Crystal record: Zn7SnS4Se4 (Cmmm)

Zn7SnS4Se4 was built from Pb7SnS4Se4 (Cmmm; itself made from Pb2SSe by substitution) by replacing Pb by Zn.

PBEsol: plane-wave DFT (GPAW), gave the structure
MACE-MPA-0: machine-learned potential, relaxed for itself

Computing times, on virtual CPUs of a shared server
Method | k-points | Work | Runs | Total CPU time
PBEsol (GPAW) | 4×4×5 or 5×5×6 | 4 cells of 16 atoms, relaxed | 39 | 8.6 h
MACE-MPA-0 | n/a | 4 cells of 16 atoms, relaxed, some with phonons and elastic constants | 120 | 1.2 min
This crystal was computed as one of a series. A total includes any relaxation, mostly from another method's geometry, and further runs for band edges, spin states, other properties or references, whose cells and meshes can differ.

A machine-learned potential finds that this structure, once disturbed, distorts and gains at least 137 meV per atom. The density of states is a broadened average over interpolated bands, and can be 20% or more from the value at the Fermi level itself. The formation energy's elemental references include the S8 molecule.

data_Zn7SnS4Se4
_symmetry_space_group_name_H-M 'Cmmm'
_symmetry_Int_Tables_number 65
_cell_length_a 7.4
_cell_length_b 14.818
_cell_length_c 5.223
_cell_angle_alpha 90
_cell_angle_beta 90
_cell_angle_gamma 90
loop_
_atom_site_label
_atom_site_fract_x
_atom_site_fract_y
_atom_site_fract_z
S1 0 0 0.5
S2 0 0.5 0.5
S3 0 0.2541 0.5
Se1 0.2356 0.1302 0
Sn1 0 0.5 0
Zn1 0 0 0
Zn2 0.2374 0.1288 0.5
Zn3 0 0.2584 0

Method | Formation energy (eV/atom) | Volume per atom (Å³) | Density of states within 0.4 eV of E_F (states/eV per atom)
PBEsol | −0.461 | 17.90 | 0.10
MACE-MPA-0 | −0.418 | 19.08 | n/a

It has no band gap in PBEsol.

At 0 K, MACE-MPA-0 finds it unstable, with imaginary vibration at the zone centre (down to 111i cm⁻¹).